Relaxed structures: SiO2

In SiO2, one Si atom in 16 was replaced by Al or Sn. All runs used one cell of 48 atoms, in which the atoms and the lattice relaxed.

Al substituting for Si in SiO2 (P42/mnm), 1 in 16, relaxed in PBE (VASP):
{"group": "Fmmm", "cell": {"a": 10.815, "b": 11.973, "c": 12.031}, "sites": [["Al", "4b", 0, 0, 0.5], ["O", "8i", 0, 0, 0.1508], ["O", "8i", 0, 0, 0.3414], ["O", "16j", 0.25, 0.25, 0.0976], ["O", "16m", 0, 0.2488, 0.4034], ["O", "16n", 0.2498, 0, 0.154], ["O", "16o", 0.1245, 0.0971, 0], ["O", "16o", 0.1313, 0.0995, 0.5], ["O", "32p", 0.125, 0.1536, 0.2491], ["Si", "4a", 0, 0, 0], ["Si", "8c", 0, 0.25, 0.25], ["Si", "8f", 0.25, 0.25, 0.25], ["Si", "8g", 0.2499, 0, 0.5], ["Si", "16n", 0.1244, 0, 0.2491], ["Si", "16o", 0.1257, 0.2477, 0.5]]}

Sn substituting for Si in SiO2 (P42/mnm), 1 in 16, relaxed in PBE (VASP):
{"group": "Fmmm", "cell": {"a": 10.924, "b": 12.045, "c": 12.133}, "sites": [["O", "8i", 0, 0, 0.1482], ["O", "8i", 0, 0, 0.3333], ["O", "16j", 0.25, 0.25, 0.0976], ["O", "16m", 0, 0.2464, 0.4047], ["O", "16n", 0.2499, 0, 0.3458], ["O", "16o", 0.1229, 0.0967, 0], ["O", "16o", 0.1419, 0.1025, 0.5], ["O", "32p", 0.1248, 0.1538, 0.248], ["Si", "4a", 0, 0, 0], ["Si", "8c", 0, 0.25, 0.25], ["Si", "8f", 0.25, 0.25, 0.25], ["Si", "8g", 0.2438, 0, 0], ["Si", "16n", 0.1257, 0, 0.2447], ["Si", "16o", 0.1269, 0.249, 0], ["Sn", "4b", 0, 0, 0.5]]}
